Relaxed structures: MgPb3S4

In MgPb3S4, every Mg atom was replaced by Be or Zn. Each began in the structure of MgPb3S4, and the atoms and the lattice relaxed within its symmetry.

MgPb3S4 (C2/m), relaxed in PBEsol+U (VASP):
{"group": "C2/m", "cell": {"a": 13.436, "b": 4.041, "c": 7.106, "beta": 100.84}, "sites": [["Mg", "2d", 0, 0.5, 0.5], ["Pb", "2a", 0, 0, 0], ["Pb", "4i", 0.2498, 0.5, 0.2569], ["S", "4i", 0.1108, 0, 0.3946], ["S", "4i", 0.1184, 0.5, 0.8441]]}

MgPb3S4 (C2/m), relaxed in GAM (VASP):
{"group": "C2/m", "cell": {"a": 13.933, "b": 4.192, "c": 7.356, "beta": 100.96}, "sites": [["Mg", "2d", 0, 0.5, 0.5], ["Pb", "2a", 0, 0, 0], ["Pb", "4i", 0.2401, 0, 0.7341], ["S", "4i", 0.1119, 0.5, 0.8309], ["S", "4i", 0.1123, 0, 0.3947]]}

BePb3S4 (C2/m), relaxed in GAM (VASP):
{"group": "C2/m", "cell": {"a": 16.241, "b": 4.43, "c": 6.704, "beta": 104.57}, "sites": [["Be", "2d", 0, 0.5, 0.5], ["Pb", "2a", 0, 0, 0], ["Pb", "4i", 0.2219, 0, 0.7263], ["S", "4i", 0.0715, 0.5, 0.7695], ["S", "4i", 0.1692, 0, 0.3095]]}

BePb3S4 (C2/m), relaxed in r2SCAN (our DFT code):
{"group": "C2/m", "cell": {"a": 15.557, "b": 4.27, "c": 6.495, "beta": 103.31}, "sites": [["Be", "2d", 0, 0.5, 0.5], ["Pb", "2a", 0, 0, 0], ["Pb", "4i", 0.2298, 0, 0.7475], ["S", "4i", 0.0774, 0.5, 0.7733], ["S", "4i", 0.1625, 0, 0.3297]]}

BePb3S4 (C2/m), relaxed in HSE06 (our DFT code):
{"group": "C2/m", "cell": {"a": 15.626, "b": 4.278, "c": 6.509, "beta": 103.57}, "sites": [["Be", "2d", 0, 0.5, 0.5], ["Pb", "2a", 0, 0, 0], ["Pb", "4i", 0.2283, 0, 0.7433], ["S", "4i", 0.0765, 0.5, 0.7734], ["S", "4i", 0.164, 0, 0.3264]]}

ZnPb3S4 (C2/m), unstable to distortion according to a learned potential, relaxed in PBEsol+U (VASP):
{"group": "C2/m", "cell": {"a": 13.263, "b": 4.053, "c": 7.025, "beta": 101.47}, "sites": [["Pb", "2a", 0, 0, 0], ["Pb", "4i", 0.2485, 0.5, 0.2576], ["S", "4i", 0.1082, 0.5, 0.8173], ["S", "4i", 0.1135, 0, 0.3974], ["Zn", "2d", 0, 0.5, 0.5]]}

ZnPb3S4 (C2/m), unstable to distortion according to a learned potential, relaxed in r2SCAN (our DFT code) (doubtful: it relaxed to a cell whose proportions differ from the given one's by over 8%):
{"group": "C2/m", "cell": {"a": 14.636, "b": 4.247, "c": 6.774, "beta": 101.65}, "sites": [["Pb", "2a", 0, 0, 0], ["Pb", "4i", 0.2406, 0, 0.7459], ["S", "4i", 0.0909, 0.5, 0.7988], ["S", "4i", 0.1458, 0, 0.3618], ["Zn", "2d", 0, 0.5, 0.5]]}

ZnPb3S4 (C2/m), unstable to distortion according to a learned potential, relaxed in HSE06 (our DFT code) (doubtful: it relaxed to a cell whose proportions differ from the given one's by over 8%):
{"group": "C2/m", "cell": {"a": 14.735, "b": 4.254, "c": 6.79, "beta": 101.84}, "sites": [["Pb", "2a", 0, 0, 0], ["Pb", "4i", 0.2388, 0, 0.7426], ["S", "4i", 0.0905, 0.5, 0.7998], ["S", "4i", 0.1478, 0, 0.3582], ["Zn", "2d", 0, 0.5, 0.5]]}
